Monoclinic Ge2Bi2Se2Te3 from first principles

Ge2Bi2Se2Te3 was built from Ge2Sb2Se2Te3 (Cm; itself made from Ge2Sb2Te5 by substitution) by replacing Sb by Bi.

How was it computed?
PBEsol: plane-wave DFT (VASP), gave the structure
MACE-MPA-0: machine-learned potential, relaxed for itself
TASK: meta-GGA DFT (GPAW), at the PBEsol geometry

Computing times, on virtual CPUs of a shared server
Method | k-points | One run
PBEsol (VASP) | 5×5×4 | not given
TASK (GPAW) | 5×5×4 | 6 min on 4 CPUs
MACE-MPA-0 | n/a | under 1 s on 1 CPU
One run is the wall time to compute the 9-atom cell from scratch, at fixed geometry with those k-points, plus any analysis of its bands, orbitals and charges, which differs between methods.

A machine-learned potential finds that this structure, once disturbed, distorts and gains at least 13 meV per atom. Spin-orbit coupling is left out of the properties listed below, though the crystal holds Bi and Te.

Where are the atoms?
The crystal is monoclinic (Cm). Its primitive cell in extended XYZ format, in Å:
9
Lattice="6.6581 -2.9674 -0.0911 6.6581 2.9674 -0.0911 -6.7419 0 6.7903" pbc="T T T"
Ge 6.587 0 0.034
Ge 2.492 0 1.269
Se 9.275 0 1.201
Se 5.381 0 2.384
Bi -1.464 0 2.825
Bi 7.953 0 3.69
Te 1.43 0 4.069
Te -2.678 0 5.557
Te 0.052 0 0.007

What does the calculation predict?
Property | Method and value
Band gap (eV) | PBEsol gives 0.19, TASK gives 0.51
Formation energy (eV/atom) | PBEsol gives −0.148, MACE-MPA-0 gives −0.187
Volume per atom (Å³) | PBEsol gives 29.41, MACE-MPA-0 gives 31.71

What is known of its stability?
At 0 K, MACE-MPA-0 finds it unstable, with imaginary vibration at the zone centre (down to 99i cm⁻¹).